Relaxed structures: Hf5C4N

Films of Hf5C4N with (010) faces were cut to different thicknesses. Each has the bulk's composition, and bare surfaces. The in-plane lattice was held at the bulk's, and all atoms relaxed.

The (010) surface of Hf5C4N (Immm), 4.6 Å film, relaxed in r2SCAN:
20
Lattice="16.3483 0 0 0 3.2699 0 0 0 15.2911" pbc="T T F"
C 3.23 0 6.508
C 6.538 0 6.495
C 9.81 0 6.495
C 13.119 0 6.508
Hf 4.894 1.635 6.546
Hf 8.174 1.635 6.538
Hf 11.454 1.635 6.546
N 0 0 6.591
Hf 1.659 1.635 6.614
Hf 14.69 1.635 6.614
Hf 3.28 0 8.745
Hf 6.516 0 8.677
Hf 9.833 0 8.677
Hf 13.069 0 8.745
N 8.174 1.635 8.7
Hf 0 0 8.753
C 1.636 1.635 8.796
C 4.945 1.635 8.783
C 11.404 1.635 8.783
C 14.712 1.635 8.796

The (010) surface of Hf5C4N (Immm), 4.6 Å film, relaxed in PBEsol:
20
Lattice="16.2343 0 0 0 3.2482 0 0 0 15.2911" pbc="T T F"
C 3.21 0 6.509
C 6.492 0 6.49
C 9.742 0 6.49
C 13.024 0 6.509
Hf 8.117 1.624 6.539
N 0 0 6.589
Hf 1.641 1.624 6.621
Hf 4.859 1.624 6.551
Hf 11.375 1.624 6.551
Hf 14.594 1.624 6.621
Hf 3.258 0 8.74
Hf 6.477 0 8.67
Hf 9.758 0 8.67
Hf 12.976 0 8.74
N 8.117 1.624 8.702
Hf 0 0 8.753
C 1.625 1.624 8.801
C 4.907 1.624 8.782
C 11.327 1.624 8.782
C 14.609 1.624 8.801

The (010) surface of Hf5C4N (Immm), 6.9 Å film, relaxed in r2SCAN:
30
Lattice="16.3483 0 0 0 3.2699 0 0 0 17.5822" pbc="T T F"
N 0 0 6.511
C 3.233 0 6.464
C 6.545 0 6.497
C 9.804 0 6.497
C 13.116 0 6.464
Hf 1.646 1.635 6.59
Hf 4.9 1.635 6.56
Hf 8.174 1.635 6.6
Hf 11.448 1.635 6.56
Hf 14.702 1.635 6.59
Hf 0 0 8.791
Hf 3.275 0 8.791
Hf 6.501 0 8.791
Hf 9.848 0 8.791
Hf 13.074 0 8.791
C 1.62 1.635 8.791
C 4.916 1.635 8.791
N 8.174 1.635 8.791
C 11.432 1.635 8.791
C 14.728 1.635 8.791
Hf 1.646 1.635 10.992
Hf 4.9 1.635 11.022
Hf 8.174 1.635 10.982
Hf 11.448 1.635 11.022
Hf 14.702 1.635 10.992
N 0 0 11.071
C 3.233 0 11.118
C 6.545 0 11.086
C 9.804 0 11.086
C 13.116 0 11.118

The (010) surface of Hf5C4N (Immm), 6.9 Å film, relaxed in PBEsol:
30
Lattice="16.2343 0 0 0 3.2482 0 0 0 17.5822" pbc="T T F"
N 0 0 6.513
C 3.217 0 6.475
C 6.5 0 6.502
C 9.734 0 6.502
C 13.017 0 6.475
Hf 1.626 1.624 6.603
Hf 4.862 1.624 6.576
Hf 8.117 1.624 6.617
Hf 11.373 1.624 6.576
Hf 14.609 1.624 6.603
Hf 0 0 8.791
Hf 3.251 0 8.791
Hf 6.46 0 8.791
Hf 9.774 0 8.791
Hf 12.983 0 8.791
C 1.609 1.624 8.791
C 4.878 1.624 8.791
N 8.117 1.624 8.791
C 11.357 1.624 8.791
C 14.626 1.624 8.791
Hf 1.626 1.624 10.979
Hf 4.862 1.624 11.007
Hf 8.117 1.624 10.965
Hf 11.373 1.624 11.007
Hf 14.609 1.624 10.979
N 0 0 11.069
C 3.217 0 11.108
C 6.5 0 11.08
C 9.734 0 11.08
C 13.017 0 11.108

The (010) surface of Hf5C4N (Immm), 9.2 Å film, relaxed in r2SCAN:
40
Lattice="16.3483 0 0 0 3.2699 0 0 0 19.8733" pbc="T T F"
N 0 0 6.544
C 3.223 0 6.46
C 6.541 0 6.482
C 9.807 0 6.482
C 13.125 0 6.46
Hf 4.902 1.635 6.545
Hf 11.447 1.635 6.545
Hf 1.651 1.635 6.589
Hf 8.174 1.635 6.579
Hf 14.697 1.635 6.589
N 8.174 1.635 8.75
Hf 0 0 8.822
Hf 3.274 0 8.805
Hf 6.502 0 8.784
Hf 9.846 0 8.784
Hf 13.074 0 8.805
C 1.62 1.635 8.779
C 4.925 1.635 8.763
C 11.423 1.635 8.763
C 14.729 1.635 8.779
N 0 0 11.124
C 3.249 0 11.11
C 6.554 0 11.094
C 9.794 0 11.094
C 13.099 0 11.11
Hf 1.672 1.635 11.09
Hf 4.9 1.635 11.068
Hf 8.174 1.635 11.052
Hf 11.448 1.635 11.068
Hf 14.677 1.635 11.09
Hf 0 0 13.295
Hf 3.273 0 13.328
Hf 6.523 0 13.284
Hf 9.825 0 13.284
Hf 13.076 0 13.328
N 8.174 1.635 13.33
C 1.633 1.635 13.392
C 4.951 1.635 13.414
C 11.397 1.635 13.414
C 14.715 1.635 13.392

The (010) surface of Hf5C4N (Immm), 9.2 Å film, relaxed in PBEsol:
40
Lattice="16.2343 0 0 0 3.2482 0 0 0 19.8733" pbc="T T F"
N 0 0 6.549
C 3.205 0 6.473
C 6.495 0 6.489
C 9.74 0 6.489
C 13.03 0 6.473
Hf 1.629 1.624 6.609
Hf 4.862 1.624 6.566
Hf 8.117 1.624 6.6
Hf 11.372 1.624 6.566
Hf 14.605 1.624 6.609
Hf 0 0 8.837
Hf 3.251 0 8.813
Hf 6.462 0 8.792
Hf 9.772 0 8.792
Hf 12.983 0 8.813
C 1.609 1.624 8.791
C 4.887 1.624 8.772
N 8.117 1.624 8.756
C 11.348 1.624 8.772
C 14.625 1.624 8.791
Hf 8.117 1.624 11.036
N 0 0 11.117
C 3.231 0 11.101
C 6.508 0 11.082
C 9.726 0 11.082
C 13.004 0 11.101
Hf 1.655 1.624 11.081
Hf 4.866 1.624 11.06
Hf 11.368 1.624 11.06
Hf 14.579 1.624 11.081
Hf 0 0 13.273
Hf 3.255 0 13.307
Hf 6.488 0 13.264
Hf 9.746 0 13.264
Hf 12.979 0 13.307
N 8.117 1.624 13.324
C 1.622 1.624 13.385
C 4.912 1.624 13.401
C 11.322 1.624 13.401
C 14.612 1.624 13.385
